Relaxed structures: Sn2Si3Ge5

One point defect at a time was put into Sn2Si3Ge5: Ge vacancy (site 1 of 3); Sn vacancy. The perfect cell has 30 atoms. Its lattice was held, and the atoms relaxed.

Sn2Si3Ge5 (I-4m2), relaxed in PBE (VASP):
{"group": "I-4m2", "cell": {"a": 4.133, "c": 29.331}, "sites": [["Ge", "2c", 0, 0.5, 0.25], ["Ge", "4f", 0, 0.5, 0.0459], ["Ge", "4f", 0, 0.5, 0.6577], ["Si", "2a", 0, 0, 0], ["Si", "4e", 0, 0, 0.2035], ["Sn", "4e", 0, 0, 0.3982]]}

Sn2Si3Ge5 (I-4m2), relaxed in SCAN (VASP):
{"group": "I-4m2", "cell": {"a": 4.075, "c": 28.938}, "sites": [["Ge", "2d", 0, 0.5, 0.75], ["Ge", "4f", 0, 0.5, 0.1576], ["Ge", "4f", 0, 0.5, 0.5459], ["Si", "2b", 0, 0, 0.5], ["Si", "4e", 0, 0, 0.2966], ["Sn", "4e", 0, 0, 0.1018]]}

A neutral Ge vacancy (site 1 of 3) in Sn2Si3Ge5 (I-4m2), 30-atom cell, relaxed in PBEsol (GPAW):
{"group": "F222", "cell": {"a": 5.767, "b": 17.302, "c": 28.885}, "sites": [["Ge", "8f", 0, 0.1673, 0], ["Ge", "8g", 0, 0, 0.0815], ["Ge", "8g", 0, 0, 0.2978], ["Ge", "16k", 0.0005, 0.1668, 0.7975], ["Ge", "16k", 0.0055, 0.1616, 0.411], ["Si", "4d", 0.25, 0.25, 0.75], ["Si", "8h", 0.25, 0.25, 0.5481], ["Si", "8i", 0.25, 0.084, 0.25], ["Si", "16k", 0.2169, 0.0774, 0.4658], ["Sn", "8h", 0.25, 0.25, 0.1455], ["Sn", "16k", 0.2394, 0.0811, 0.8553]]}

A neutral Ge vacancy (site 1 of 3) in Sn2Si3Ge5 (I-4m2), 30-atom cell, relaxed in PBE (VASP):
{"group": "F222", "cell": {"a": 5.846, "b": 17.537, "c": 29.331}, "sites": [["Ge", "8f", 0, 0.1683, 0.5], ["Ge", "8g", 0, 0, 0.2029], ["Ge", "8g", 0, 0, 0.4155], ["Ge", "16k", 0.0005, 0.1664, 0.2968], ["Ge", "16k", 0.0035, 0.1639, 0.91], ["Si", "4c", 0.25, 0.25, 0.25], ["Si", "8h", 0.25, 0.25, 0.0476], ["Si", "8i", 0.25, 0.0836, 0.75], ["Si", "16k", 0.2334, 0.0821, 0.961], ["Sn", "8h", 0.25, 0.25, 0.647], ["Sn", "16k", 0.2435, 0.0819, 0.3542]]}

A neutral Sn vacancy in Sn2Si3Ge5 (I-4m2), 30-atom cell, relaxed in PBEsol (GPAW):
29
Lattice="4.078 4.078 0 4.078 -8.1561 0 2.039 2.039 -14.4426" pbc="T T T"
Ge 8.156 -2.039 -13.194
Ge 4.13 -2.03 -13.15
Ge 4.027 2.03 -13.15
Sn 6.117 2.039 -11.554
Sn 6.09 -6.113 -11.515
Sn 6.144 -2.043 -11.515
Ge 6.117 -4.078 -9.888
Ge 6.119 0.002 -9.89
Ge 6.116 4.076 -9.89
Si 4.084 -4.095 -8.549
Si 8.15 -4.061 -8.549
Si 4.078 0 -8.52
Ge 4.072 -2.083 -7.182
Ge 4.084 2.083 -7.182
Ge 8.156 -2.039 -7.147
Si 6.087 -2.008 -5.792
Si 2.069 2.008 -5.792
Si 6.117 2.039 -5.796
Ge 6.117 -4.078 -4.492
Ge 2.509 -0.027 -4.422
Ge 5.647 0.027 -4.422
Sn 3.894 -3.892 -2.941
Sn 4.262 3.892 -2.941
Ge 4.052 -1.57 -1.459
Ge 4.104 1.57 -1.459
Ge 4.078 -6.117 -1.395
Si 2.039 -2.039 -0.08
Si 6.09 -2.006 -0.084
Si 2.066 2.006 -0.084

A neutral Sn vacancy in Sn2Si3Ge5 (I-4m2), 30-atom cell, relaxed in PBE (VASP):
29
Lattice="4.1335 4.1335 0 4.1335 -8.267 0 2.0667 2.0667 -14.6653" pbc="T T T"
Ge 8.267 -2.067 -13.385
Ge 4.182 -2.062 -13.343
Ge 4.085 2.062 -13.343
Sn 6.177 -6.198 -11.684
Sn 6.223 -2.069 -11.684
Sn 6.2 2.067 -11.72
Ge 6.2 -4.133 -10.032
Ge 6.201 0.003 -10.032
Ge 6.199 4.13 -10.032
Si 4.138 -4.147 -8.683
Si 8.262 -4.12 -8.683
Si 4.133 0 -8.657
Ge 4.131 -2.108 -7.307
Ge 8.267 -2.067 -7.275
Ge 4.136 2.108 -7.307
Si 6.173 -2.044 -5.907
Si 2.094 2.044 -5.907
Si 6.2 2.067 -5.92
Ge 6.2 -4.133 -4.584
Ge 2.495 -0.026 -4.538
Ge 5.772 0.026 -4.538
Sn 3.957 -3.956 -2.989
Sn 4.309 3.956 -2.989
Ge 4.133 -6.2 -1.401
Ge 4.108 -1.64 -1.437
Ge 4.159 1.64 -1.437
Si 2.067 -2.067 -0.05
Si 6.182 -2.036 -0.065
Si 2.085 2.036 -0.065

A neutral Sn vacancy in Sn2Si3Ge5 (I-4m2), 30-atom cell, relaxed in SCAN (VASP):
29
Lattice="4.0749 4.0749 0 4.0749 -8.1497 0 2.0374 2.0374 -14.469" pbc="T T T"
Ge 4.123 -2.035 -13.158
Ge 8.15 -2.037 -13.208
Ge 4.027 2.035 -13.158
Sn 6.112 2.037 -11.559
Sn 6.089 -6.108 -11.528
Sn 6.136 -2.042 -11.528
Ge 6.112 -4.075 -9.9
Ge 6.115 0 -9.901
Ge 6.11 4.075 -9.901
Si 4.081 -4.088 -8.569
Si 8.144 -4.061 -8.569
Si 4.075 0 -8.548
Ge 4.072 -2.078 -7.215
Ge 8.15 -2.037 -7.176
Ge 4.077 2.078 -7.215
Si 6.084 -2.016 -5.829
Si 2.066 2.016 -5.829
Si 6.112 2.037 -5.847
Ge 6.112 -4.075 -4.519
Ge 2.46 -0.027 -4.484
Ge 5.689 0.027 -4.484
Sn 3.898 -3.896 -2.95
Sn 4.252 3.896 -2.95
Ge 4.075 -6.112 -1.383
Ge 4.046 -1.617 -1.407
Ge 4.103 1.617 -1.407
Si 6.095 -2.007 -0.063
Si 2.055 2.007 -0.063
Si 2.037 -2.037 -0.036
